Relaxed structures: BaRuPtO6

Films of BaRuPtO6 with (11-20) faces were cut to different thicknesses. Each has the bulk's composition, and bare surfaces. The in-plane lattice was held at the bulk's, and all atoms relaxed.

The (11-20) surface of BaRuPtO6 (P312), 5.3 Å film, spin-polarized, relaxed in r2SCAN:
18
Lattice="5.6528 0 0 0 9.1211 0 0 0 17.7028" pbc="T T F"
O 1.733 8.869 6.826
O 1.728 6.182 6.89
O 4.371 6.945 7.107
O 1.027 2.434 7.206
Ru 2.767 7.469 7.487
Pt 2.495 1.421 7.572
O 3.823 0.163 7.986
Ba 5.564 4.668 8.035
O 3.493 2.894 8.435
O 2.159 7.454 9.268
Ba 0.088 0.108 9.668
O 1.83 4.724 9.717
Pt 3.157 5.981 10.131
Ru 2.886 2.908 10.216
O 4.626 6.994 10.497
O 1.282 2.385 10.595
O 3.925 1.622 10.813
O 3.92 4.309 10.877

The (11-20) surface of BaRuPtO6 (P312), 5.3 Å film, spin-polarized, relaxed in PBEsol:
18
Lattice="5.5591 0 0 0 9.1193 0 0 0 17.7028" pbc="T T F"
O 1.659 6.226 7.003
O 1.589 8.839 6.992
O 4.316 6.921 7.12
O 0.838 2.407 7.361
Pt 2.369 1.42 7.595
Ru 2.749 7.482 7.577
O 3.73 0.141 7.865
Ba 5.492 4.658 8.123
O 3.357 2.943 8.338
O 2.203 7.503 9.365
Ba 0.067 0.099 9.579
O 1.829 4.7 9.838
Ru 2.81 2.922 10.126
Pt 3.19 5.98 10.107
O 4.721 6.967 10.341
O 1.243 2.362 10.583
O 3.901 1.666 10.699
O 3.97 4.279 10.71

The (11-20) surface of BaRuPtO6 (P312), 7.9 Å film, spin-polarized, relaxed in r2SCAN:
27
Lattice="5.6528 0 0 0 9.1211 0 0 0 20.3353" pbc="T T F"
O 3.707 6.483 6.332
O 1.559 2.505 6.602
O 2.194 8.855 6.639
Pt 2.873 1.464 7.246
Ru 3.286 7.612 7.526
O 4.231 0.074 7.832
Ba 5.56 4.462 7.768
O 3.706 2.857 8.311
O 4.334 6.554 8.902
O 1.985 7.435 8.852
O 1.884 4.592 9.387
O 1.466 1.994 9.61
Ru 2.826 2.95 10.168
Pt 2.826 6.125 10.168
Ba 0 8.848 10.168
O 4.187 1.994 10.725
O 3.769 4.592 10.949
O 1.319 6.554 11.434
O 3.667 7.435 11.483
O 1.946 2.857 12.024
O 1.421 0.074 12.503
Ba 0.092 4.462 12.568
Ru 2.367 7.612 12.809
Pt 2.779 1.464 13.089
O 4.093 2.505 13.734
O 3.459 8.855 13.696
O 1.946 6.483 14.003

The (11-20) surface of BaRuPtO6 (P312), 7.9 Å film, spin-polarized, relaxed in PBEsol:
27
Lattice="5.5591 0 0 0 9.1193 0 0 0 20.3353" pbc="T T F"
O 3.698 6.49 6.346
O 1.498 2.547 6.606
O 2.167 8.871 6.669
Pt 2.814 1.48 7.251
Ru 3.246 7.617 7.541
Ba 5.484 4.405 7.718
O 4.174 0.077 7.841
O 3.659 2.831 8.342
O 4.279 6.558 8.914
O 1.944 7.423 8.872
O 1.83 4.579 9.419
O 1.43 2.008 9.571
Ru 2.78 2.948 10.168
Pt 2.78 6.109 10.168
Ba 0 8.839 10.168
O 4.129 2.008 10.765
O 3.729 4.579 10.916
O 1.28 6.558 11.421
O 3.615 7.423 11.463
O 1.901 2.831 11.994
O 1.385 0.077 12.494
Ba 0.076 4.405 12.617
Ru 2.313 7.617 12.794
Pt 2.745 1.48 13.084
O 4.061 2.547 13.729
O 3.392 8.871 13.666
O 1.861 6.49 13.989

The (11-20) surface of BaRuPtO6 (P312), 10.5 Å film, spin-polarized, relaxed in r2SCAN:
36
Lattice="5.6528 0 0 0 9.1211 0 0 0 22.9677" pbc="T T F"
O 2.414 7.091 5.995
O 1.603 2.831 6.739
O 1.273 0.062 7.491
Ru 2.465 7.701 7.546
Pt 2.485 1.639 7.757
Ba 5.523 4.621 7.975
O 3.627 9.05 8
O 3.679 6.411 8.4
O 3.926 2.727 8.558
O 1.33 7.012 8.888
O 1.78 4.217 9.565
O 2.164 1.363 9.673
Pt 2.63 5.969 10.05
Ba 5.548 9.004 10.065
Ru 3.06 2.979 10.364
O 4.022 4.648 10.702
O 3.491 7.548 10.91
O 4.241 1.778 11.337
O 1.412 6.339 11.63
O 2.162 2.987 12.057
O 1.631 0.088 12.266
Ru 2.593 7.539 12.604
Pt 3.022 1.408 12.918
Ba 0.105 4.443 12.903
O 3.489 5.924 13.294
O 3.873 8.777 13.403
O 4.323 2.451 14.079
O 1.727 7.288 14.41
O 1.974 1.85 14.568
Ba 0.13 0.06 14.993
O 2.026 4.489 14.968
Pt 3.168 6.199 15.21
Ru 3.188 3.141 15.422
O 4.38 4.623 15.477
O 4.05 7.392 16.229
O 3.238 2.53 16.973

The (11-20) surface of BaRuPtO6 (P312), 10.5 Å film, spin-polarized, relaxed in PBEsol:
36
Lattice="5.5591 0 0 0 9.1193 0 0 0 22.9677" pbc="T T F"
O 2.261 7.103 5.991
O 1.492 2.857 6.795
O 1.143 0.066 7.548
Ru 2.33 7.702 7.553
Pt 2.348 1.628 7.819
Ba 5.407 4.583 7.937
O 3.5 9.043 8.005
O 3.537 6.367 8.37
O 3.768 2.788 8.603
O 1.198 6.985 8.888
O 1.624 4.202 9.7
O 2.145 1.34 9.75
Pt 2.511 5.957 10.031
Ba 5.423 9.012 10.089
Ru 2.979 2.985 10.386
O 3.888 4.663 10.702
O 3.424 7.505 10.857
O 4.224 1.847 11.356
O 1.335 6.406 11.612
O 2.135 2.945 12.11
O 1.672 0.104 12.266
Ru 2.58 7.545 12.582
Pt 3.048 1.398 12.936
Ba 0.136 4.452 12.879
O 3.414 5.9 13.217
O 3.936 8.762 13.268
O 4.361 2.425 14.08
O 1.791 7.347 14.365
O 2.022 1.807 14.598
Ba 0.152 0.024 15.031
O 2.06 4.484 14.963
Pt 3.212 6.188 15.148
Ru 3.23 3.143 15.414
O 4.417 4.626 15.419
O 4.067 7.416 16.173
O 3.298 2.544 16.977
